Relaxed structures from a DFT study of interstitial Cl in GaN (P63mc)

They can include metastable forms and reference structures, such as a clean host or a free molecule. Learned potentials proposed many of the starting structures, and made any amorphous part.

A periodic cell (ClGa36N36, net moment 1 μB), relaxed in HSE06:
73
Lattice="9.5516 0 0 4.7758 8.2719 0 0 0 10.3689" pbc="T T T"
Ga 3.195 1.843 0.005
Ga 7.984 4.607 0.001
Cl 13.331 7.69 1.06
N 3.202 1.845 1.948
N 7.983 4.605 1.948
N 11.165 4.63 1.949
N 9.594 7.349 1.95
N 6.406 1.829 1.951
N 9.547 1.867 1.984
N 4.79 4.628 1.95
N 6.395 7.329 1.984
Ga 1.603 0.922 2.569
Ga 4.796 0.922 2.573
Ga 3.199 3.688 2.572
Ga 6.389 3.686 2.557
Ga 9.575 3.694 2.579
Ga 7.989 6.44 2.579
Ga 11.067 6.386 2.743
Ga 7.955 1.021 2.795
Ga 4.865 6.374 2.795
N 12.674 7.316 3.021
N 1.623 0.935 4.521
N 4.79 0.929 4.524
N 3.201 3.68 4.524
N 6.399 3.693 4.505
N 9.573 3.702 4.527
N 7.995 6.436 4.527
N 11.081 6.396 4.723
N 7.984 1.032 4.751
N 4.888 6.396 4.751
Ga 12.756 7.363 5.123
Ga 3.204 1.848 5.179
Ga 6.334 1.893 5.189
Ga 9.63 1.895 5.19
Ga 4.808 4.536 5.188
Ga 7.983 4.607 5.181
Ga 11.159 4.554 5.207
Ga 6.458 7.39 5.189
Ga 9.525 7.384 5.207
N 3.193 1.84 7.138
N 6.31 1.884 7.107
N 9.631 1.881 7.113
N 4.789 4.517 7.106
N 11.158 4.54 7.136
N 7.971 4.599 7.145
N 6.447 7.396 7.112
N 9.514 7.388 7.137
N 12.745 7.355 7.205
Ga 7.968 1.059 7.552
Ga 4.904 6.367 7.552
Ga 11.053 6.378 7.622
Ga 1.614 0.928 7.801
Ga 4.775 0.934 7.795
Ga 3.199 3.663 7.795
Ga 6.382 3.682 7.811
Ga 9.563 3.679 7.81
Ga 7.97 6.438 7.811
Ga 12.759 7.365 9.382
N 7.957 1.072 9.466
N 4.909 6.352 9.466
N 11.112 6.414 9.586
N 4.794 0.928 9.743
N 3.203 3.685 9.742
N 1.597 0.92 9.752
N 6.386 3.684 9.754
N 9.58 3.69 9.753
N 7.988 6.448 9.753
Ga 6.412 1.829 10.341
Ga 4.792 4.636 10.34
Ga 9.53 1.832 10.357
Ga 11.172 4.633 10.356
Ga 6.353 7.334 10.358
Ga 9.6 7.356 10.356

A periodic cell (ClGa36N36, charge -1), relaxed in HSE06:
73
Lattice="9.5516 0 0 4.7758 8.2719 0 0 0 10.3689" pbc="T T T"
Ga 3.194 1.842 0.011
Ga 7.984 4.607 0.008
Cl 13.47 7.777 0.954
N 4.792 4.639 1.95
N 3.209 1.849 1.952
N 6.418 1.824 1.951
N 9.56 1.887 1.989
N 7.986 4.607 1.953
N 11.172 4.646 1.957
N 6.417 7.329 1.988
N 9.612 7.347 1.957
Ga 1.604 0.922 2.566
Ga 4.807 0.919 2.572
Ga 3.202 3.699 2.572
Ga 6.39 3.685 2.552
Ga 9.583 3.704 2.586
Ga 8.002 6.442 2.586
Ga 7.972 0.952 2.783
Ga 4.814 6.422 2.783
Ga 11.118 6.416 2.78
N 12.698 7.326 3.137
N 1.62 0.933 4.521
N 4.78 0.921 4.526
N 3.19 3.676 4.527
N 6.391 3.688 4.498
N 9.56 3.692 4.532
N 7.979 6.429 4.532
N 7.976 1.062 4.773
N 4.911 6.373 4.771
N 11.004 6.352 4.767
Ga 12.724 7.343 5.049
Ga 3.199 1.845 5.177
Ga 6.328 1.893 5.178
Ga 9.619 1.89 5.184
Ga 4.805 4.531 5.179
Ga 11.136 4.539 5.222
Ga 7.973 4.601 5.18
Ga 6.448 7.382 5.185
Ga 9.5 7.372 5.222
N 3.189 1.838 7.138
N 6.29 1.887 7.098
N 9.634 1.881 7.111
N 4.781 4.499 7.098
N 7.966 4.596 7.15
N 6.448 7.397 7.111
N 11.153 4.532 7.156
N 9.504 7.388 7.156
N 12.738 7.35 7.2
Ga 7.957 1.053 7.512
Ga 4.893 6.359 7.514
Ga 11.058 6.381 7.617
Ga 1.61 0.926 7.799
Ga 4.77 0.935 7.8
Ga 3.197 3.659 7.8
Ga 6.374 3.677 7.814
Ga 9.557 3.672 7.82
Ga 7.962 6.437 7.82
N 7.941 1.111 9.419
N 4.933 6.319 9.421
Ga 12.78 7.377 9.373
N 11.127 6.422 9.591
N 1.602 0.922 9.748
N 4.793 0.929 9.748
N 3.203 3.683 9.748
N 6.387 3.685 9.758
N 9.584 3.696 9.761
N 7.995 6.448 9.762
Ga 6.417 1.829 10.339
Ga 4.795 4.639 10.339
Ga 9.52 1.824 10.354
Ga 11.176 4.643 10.366
Ga 6.341 7.329 10.355
Ga 9.61 7.354 10.366

A periodic cell (ClGa36N36, net moment 1 μB), relaxed in HSE06:
73
Lattice="9.5516 0 0 4.7758 8.2719 0 0 0 10.3689" pbc="T T T"
Ga 4.794 4.602 0.016
Ga 8.007 4.566 0
Ga 6.368 7.403 0.001
Ga 9.559 7.354 0.013
Cl 9.313 1.717 1.058
N 3.161 1.825 1.968
N 6.39 1.813 1.975
N 4.785 4.596 1.959
N 8 4.576 1.976
N 11.125 4.575 1.967
N 9.553 7.348 1.958
N 6.374 7.39 1.976
N 12.731 7.377 1.974
Ga 4.778 0.915 2.577
Ga 3.187 3.674 2.585
Ga 6.382 3.667 2.579
Ga 4.778 6.443 2.579
Ga 7.965 6.432 2.582
Ga 11.146 6.43 2.577
Ga 1.686 0.881 2.806
Ga 7.887 0.872 2.815
Ga 9.571 3.769 2.806
N 9.62 1.87 3.084
N 4.783 0.912 4.525
N 3.202 3.683 4.537
N 6.374 3.686 4.53
N 4.79 6.428 4.532
N 7.973 6.439 4.533
N 11.145 6.439 4.526
N 1.698 0.866 4.775
N 7.887 0.874 4.763
N 9.562 3.788 4.775
Ga 9.569 1.844 5.161
Ga 3.259 1.865 5.215
Ga 6.312 1.869 5.196
Ga 4.789 4.599 5.188
Ga 7.917 4.64 5.213
Ga 11.207 4.641 5.213
Ga 6.387 7.288 5.215
Ga 12.738 7.285 5.197
Ga 9.56 7.355 5.188
N 3.257 1.876 7.137
N 6.302 1.88 7.114
N 4.784 4.595 7.148
N 7.904 4.632 7.138
N 11.219 4.633 7.136
N 6.377 7.278 7.141
N 12.742 7.265 7.114
N 9.558 1.837 7.228
N 9.557 7.351 7.157
Ga 7.837 0.842 7.55
Ga 1.726 0.848 7.594
Ga 9.562 3.822 7.591
Ga 4.787 0.919 7.826
Ga 3.209 3.686 7.814
Ga 6.36 3.681 7.809
Ga 4.78 6.418 7.81
Ga 7.967 6.432 7.833
Ga 11.152 6.436 7.827
Ga 9.568 1.845 9.34
N 7.839 0.845 9.457
N 1.699 0.877 9.528
N 9.572 3.788 9.523
N 4.782 0.926 9.771
N 3.196 3.679 9.762
N 6.388 3.671 9.758
N 4.785 6.447 9.758
N 7.96 6.431 9.776
N 11.156 6.43 9.771
Ga 3.161 1.829 10.365
Ga 6.418 1.816 10.358
Ga 11.127 4.575 10.363
Ga 12.745 7.402 10.357

A periodic cell (ClGa36N36, charge +1), relaxed in DD-RSH-CAM:
73
Lattice="9.5516 0 0 4.7758 8.2719 0 0 0 10.3689" pbc="T T T"
Ga 6.398 1.826 0.004
Ga 4.798 4.605 0.018
Ga 9.559 7.353 0.012
Ga 12.743 7.38 0.003
Cl 9.05 1.553 1.107
N 3.169 1.833 1.957
N 6.353 1.811 1.997
N 4.787 4.597 1.963
N 7.986 4.568 1.967
N 11.137 4.579 1.956
N 9.541 7.342 1.962
N 12.711 7.346 1.996
N 6.361 7.382 1.966
Ga 4.753 0.908 2.588
N 9.623 1.875 2.647
Ga 3.193 3.676 2.587
Ga 6.371 3.667 2.597
Ga 4.774 6.435 2.597
Ga 7.952 6.425 2.578
Ga 11.127 6.413 2.587
Ga 1.714 0.868 2.759
Ga 9.574 3.802 2.76
Ga 7.762 0.799 2.866
N 4.783 0.911 4.539
N 3.205 3.686 4.536
N 6.374 3.681 4.547
N 4.785 6.432 4.547
N 7.973 6.439 4.53
N 11.143 6.441 4.538
N 1.643 0.904 4.695
N 9.567 3.724 4.696
N 7.926 0.896 4.753
Ga 9.57 1.846 5.207
Ga 3.24 1.867 5.2
Ga 6.314 1.871 5.223
Ga 4.79 4.6 5.197
Ga 7.931 4.627 5.198
Ga 11.199 4.626 5.201
Ga 6.383 7.308 5.198
Ga 12.74 7.285 5.224
Ga 9.557 7.353 5.198
N 3.256 1.871 7.125
N 6.331 1.87 7.141
N 7.92 4.629 7.127
N 11.212 4.635 7.126
N 6.381 7.294 7.127
N 12.75 7.298 7.141
N 9.583 1.85 7.246
N 4.794 4.6 7.156
N 9.561 7.353 7.159
Ga 1.743 0.845 7.622
Ga 7.875 0.866 7.619
Ga 9.567 3.836 7.621
Ga 4.793 0.918 7.816
Ga 3.213 3.689 7.799
Ga 6.372 3.685 7.812
Ga 4.789 6.425 7.811
Ga 7.971 6.436 7.816
Ga 11.156 6.443 7.816
Ga 9.647 1.891 9.374
N 7.915 0.89 9.546
N 1.706 0.893 9.57
N 9.589 3.786 9.568
N 3.205 3.685 9.749
N 4.797 0.923 9.761
N 6.392 3.672 9.763
N 7.964 6.433 9.761
N 11.16 6.444 9.761
N 4.787 6.452 9.762
Ga 3.195 1.842 10.36
Ga 8 4.578 10.365
Ga 11.155 4.598 10.36
Ga 6.376 7.391 10.365

A periodic cell (ClGa36N36, net moment 1 μB), relaxed in DD-RSH-CAM:
73
Lattice="9.5516 0 0 4.7758 8.2719 0 0 0 10.3689" pbc="T T T"
Ga 3.196 1.843 0.004
Ga 7.984 4.607 0.001
Cl 13.336 7.692 1.064
N 3.203 1.846 1.948
N 7.983 4.605 1.949
N 11.164 4.629 1.949
N 9.593 7.348 1.95
N 6.407 1.829 1.952
N 9.547 1.867 1.986
N 4.79 4.628 1.951
N 6.394 7.329 1.986
Ga 1.605 0.923 2.569
Ga 4.797 0.922 2.572
Ga 3.199 3.689 2.571
Ga 6.389 3.686 2.556
Ga 9.574 3.693 2.578
Ga 7.988 6.44 2.579
Ga 11.063 6.385 2.745
Ga 7.956 1.018 2.794
Ga 4.863 6.376 2.794
N 12.671 7.314 3.023
N 1.623 0.935 4.521
N 4.79 0.929 4.525
N 3.201 3.68 4.525
N 6.399 3.693 4.506
N 9.574 3.702 4.527
N 7.995 6.436 4.527
N 11.084 6.398 4.724
N 7.984 1.03 4.751
N 4.886 6.397 4.75
Ga 12.757 7.363 5.129
Ga 3.204 1.848 5.178
Ga 6.335 1.893 5.188
Ga 9.629 1.894 5.189
Ga 4.808 4.537 5.188
Ga 7.983 4.607 5.181
Ga 11.159 4.555 5.207
Ga 6.457 7.389 5.189
Ga 9.526 7.383 5.207
N 3.193 1.84 7.138
N 6.31 1.884 7.106
N 9.631 1.881 7.112
N 4.789 4.517 7.105
N 11.157 4.54 7.136
N 7.971 4.599 7.146
N 6.447 7.395 7.111
N 9.514 7.387 7.137
N 12.745 7.355 7.212
Ga 7.968 1.06 7.552
Ga 4.904 6.366 7.551
Ga 11.053 6.378 7.621
Ga 1.613 0.928 7.799
Ga 4.775 0.934 7.793
Ga 3.2 3.664 7.793
Ga 6.381 3.681 7.81
Ga 9.563 3.678 7.81
Ga 7.969 6.438 7.811
Ga 12.762 7.366 9.384
N 7.957 1.071 9.464
N 4.909 6.352 9.464
N 11.114 6.415 9.584
N 4.795 0.928 9.742
N 3.203 3.685 9.742
N 1.598 0.92 9.752
N 6.386 3.684 9.755
N 9.58 3.689 9.754
N 7.987 6.448 9.755
Ga 6.413 1.829 10.339
Ga 4.792 4.636 10.338
Ga 9.529 1.83 10.357
Ga 11.172 4.633 10.354
Ga 6.351 7.335 10.357
Ga 9.6 7.355 10.354

A periodic cell (ClGa36N36, charge -1), relaxed in DD-RSH-CAM:
73
Lattice="9.5516 0 0 4.7758 8.2719 0 0 0 10.3689" pbc="T T T"
Ga 3.195 1.842 0.01
Ga 7.984 4.607 0.008
Cl 13.475 7.779 0.952
N 3.21 1.85 1.953
N 6.419 1.824 1.951
N 9.56 1.886 1.992
N 4.792 4.641 1.95
N 7.986 4.606 1.954
N 11.172 4.646 1.958
N 6.416 7.33 1.991
N 9.612 7.346 1.958
Ga 1.606 0.924 2.567
Ga 4.808 0.919 2.571
Ga 3.203 3.7 2.571
Ga 6.389 3.685 2.552
Ga 9.583 3.703 2.585
Ga 8.001 6.442 2.586
Ga 7.972 0.948 2.783
Ga 4.811 6.425 2.782
Ga 11.119 6.416 2.784
N 12.697 7.326 3.136
N 1.62 0.933 4.523
N 4.78 0.921 4.527
N 3.19 3.677 4.528
N 6.391 3.688 4.499
N 9.56 3.692 4.533
N 7.979 6.429 4.533
N 7.976 1.06 4.774
N 4.909 6.374 4.773
N 11.006 6.353 4.772
Ga 12.723 7.343 5.045
Ga 3.199 1.845 5.176
Ga 6.329 1.893 5.179
Ga 9.618 1.89 5.184
Ga 4.806 4.532 5.179
Ga 11.136 4.539 5.223
Ga 7.973 4.601 5.179
Ga 6.448 7.381 5.185
Ga 9.5 7.371 5.223
N 3.189 1.838 7.139
N 6.29 1.887 7.097
N 9.633 1.881 7.111
N 4.782 4.499 7.098
N 6.448 7.397 7.111
N 11.152 4.531 7.157
N 7.966 4.596 7.151
N 9.503 7.387 7.157
N 12.738 7.35 7.204
Ga 7.957 1.054 7.51
Ga 4.894 6.359 7.512
Ga 11.057 6.381 7.614
Ga 1.61 0.926 7.797
Ga 4.77 0.934 7.799
Ga 3.197 3.659 7.799
Ga 6.373 3.676 7.813
Ga 9.558 3.671 7.82
Ga 7.961 6.437 7.82
N 7.941 1.109 9.416
N 4.931 6.32 9.419
Ga 12.781 7.378 9.368
N 11.128 6.423 9.588
N 1.603 0.922 9.747
N 4.793 0.929 9.749
N 3.203 3.683 9.748
N 6.387 3.685 9.759
N 9.584 3.694 9.763
N 7.993 6.449 9.764
Ga 6.418 1.829 10.337
Ga 4.795 4.64 10.336
Ga 9.52 1.821 10.354
Ga 11.176 4.643 10.364
Ga 6.339 7.33 10.354
Ga 9.61 7.354 10.364

A periodic cell (ClGa36N36, net moment 1 μB), relaxed in DD-RSH-CAM:
73
Lattice="9.5516 0 0 4.7758 8.2719 0 0 0 10.3689" pbc="T T T"
Ga 4.791 4.601 0.019
Ga 9.559 7.353 0.012
Cl 9.326 1.73 1.058
N 3.161 1.824 1.966
N 6.393 1.815 1.981
N 4.785 4.596 1.964
N 7.999 4.574 1.975
N 11.125 4.575 1.966
N 9.553 7.348 1.96
N 6.373 7.391 1.973
N 12.734 7.379 1.979
Ga 4.778 0.916 2.574
Ga 3.185 3.672 2.584
Ga 6.383 3.669 2.584
Ga 4.782 6.444 2.584
Ga 7.963 6.431 2.577
Ga 11.147 6.43 2.574
Ga 1.687 0.881 2.803
Ga 7.895 0.876 2.814
Ga 9.571 3.768 2.803
N 9.623 1.87 3.088
N 4.783 0.912 4.524
N 3.202 3.683 4.538
N 6.373 3.685 4.537
N 4.79 6.428 4.537
N 7.976 6.44 4.529
N 11.145 6.439 4.524
N 1.696 0.867 4.775
N 7.886 0.874 4.767
N 9.562 3.787 4.776
Ga 9.567 1.843 5.164
Ga 3.258 1.864 5.213
Ga 6.31 1.866 5.2
Ga 4.787 4.598 5.191
Ga 7.918 4.641 5.211
Ga 11.207 4.642 5.212
Ga 6.39 7.289 5.213
Ga 12.734 7.284 5.2
Ga 9.561 7.355 5.188
N 3.256 1.876 7.136
N 6.302 1.879 7.117
N 7.902 4.632 7.136
N 11.217 4.632 7.135
N 6.375 7.277 7.138
N 12.743 7.267 7.117
N 9.558 1.836 7.227
N 4.786 4.596 7.154
N 9.558 7.351 7.159
Ga 1.725 0.848 7.592
Ga 7.837 0.843 7.558
Ga 9.56 3.82 7.588
Ga 4.785 0.92 7.825
Ga 3.208 3.686 7.811
Ga 6.363 3.681 7.812
Ga 4.781 6.419 7.811
Ga 7.966 6.432 7.829
Ga 11.153 6.434 7.825
Ga 9.561 1.841 9.331
N 7.838 0.845 9.462
N 1.694 0.879 9.523
N 9.571 3.785 9.517
N 4.781 0.925 9.771
N 3.195 3.679 9.761
N 6.388 3.671 9.764
N 4.784 6.448 9.762
N 7.962 6.431 9.772
N 11.155 6.429 9.77
Ga 3.158 1.827 10.359
Ga 6.415 1.814 10.359
Ga 8.009 4.567 10.364
Ga 11.125 4.574 10.358
Ga 6.37 7.404 10.364
Ga 12.742 7.4 10.358
